Relaxed structures: AgGaNBr

Films of AgGaNBr with (11-20) faces were cut to different thicknesses. Each has the bulk's composition, and bare surfaces. Indices refer to the conventional cell of the ordered crystal (R3m). The in-plane lattice was held at the bulk's, and all atoms relaxed.

AgGaNBr (R3m), relaxed in PBEsol:
{"group": "R3m", "cell": {"a": 3.325, "c": 21.212}, "sites": [["Ag", "3a", 0, 0, 0.0304], ["Br", "3a", 0, 0, 0.6037], ["Ga", "3a", 0, 0, 0.4833], ["N", "3a", 0, 0, 0.1327]]}

The (11-20) surface of AgGaNBr (R3m), 5.0 Å film, relaxed in PBEsol:
12
Lattice="7.3266 0.0005 0 -1.5094 5.5578 0 0 0 16.3253" pbc="T T F"
Br 0.461 4.629 5.619
N 3.916 2.119 6.505
Ga 3.708 0.309 6.735
Ag 5.918 2.882 6.675
Br 0.772 1.772 8.163
Ga 3.374 2.888 8.163
N 2.906 4.771 8.163
Ag 4.963 5.433 8.163
Ga 3.708 0.309 9.59
Ag 5.918 2.882 9.65
N 3.916 2.119 9.82
Br 0.461 4.629 10.706

The (11-20) surface of AgGaNBr (R3m), 6.7 Å film, relaxed in PBEsol:
16
Lattice="7.3266 0.0005 0 -1.5094 5.5578 0 0 0 17.9879" pbc="T T F"
Br 0.506 4.73 5.579
N 3.98 2.128 6.586
Ag 5.888 3.077 6.556
Ga 3.743 0.328 6.838
Br 0.743 1.815 7.835
Ga 3.211 2.918 8.093
N 2.962 4.816 8.2
Ag 5.144 5.201 8.571
Ag 5.899 2.422 9.417
N 3.717 2.037 9.788
Ga 3.966 0.139 9.895
Br -0.011 4.594 10.153
Ga 2.988 3.107 11.15
Ag 6.643 0.298 11.432
N 3.225 4.907 11.402
Br 1.261 1.951 12.409

The (11-20) surface of AgGaNBr (R3m), 8.3 Å film, relaxed in PBEsol:
20
Lattice="7.3266 0.0005 0 -1.5094 5.5578 0 0 0 19.6506" pbc="T T F"
Br 1.816 4.787 4.844
Ga 3.812 0.452 6.69
N 3.902 2.304 6.692
Ag 5.906 2.423 7.005
Br 0.91 1.681 7.163
Ga 3.011 3.043 8.15
N 2.755 4.944 8.231
Ag 4.919 5.518 8.353
Ga 3.688 0.262 9.825
N 3.263 2.123 9.825
Ag 5.508 2.47 9.825
Br -0.322 4.596 9.825
Ag 4.919 5.518 11.298
N 2.755 4.944 11.42
Ga 3.011 3.043 11.501
Br 0.91 1.681 12.487
Ag 5.906 2.423 12.645
Ga 3.812 0.452 12.961
N 3.902 2.304 12.959
Br 1.816 4.787 14.807

The (11-20) surface of AgGaNBr (R3m), 10.0 Å film, relaxed in PBEsol:
24
Lattice="7.3266 0.0005 0 -1.5094 5.5578 0 0 0 21.3132" pbc="T T F"
Br 2.165 4.895 4.769
Ga 3.949 0.478 6.704
N 4.061 2.323 6.807
Br 1.058 1.773 7.076
Ag 6.045 2.489 7.155
Ga 3.041 3.036 8.185
N 2.739 4.93 8.252
Ag 6.386 0.011 8.366
Br -0.368 4.608 9.587
Ga 3.583 0.204 9.832
N 3.319 2.101 9.875
Ag 5.553 2.333 10.029
Ag 4.798 5.112 11.285
N 2.564 4.88 11.438
Ga 2.828 2.983 11.481
Br 0.387 1.829 11.727
Ag 5.632 2.789 12.947
Ga 3.796 0.258 13.128
N 3.494 2.151 13.061
Br 0.303 4.552 14.237
Ag 5.29 5.268 14.158
N 3.306 5.102 14.506
Ga 3.194 3.257 14.609
Br 2.92 2.116 16.544
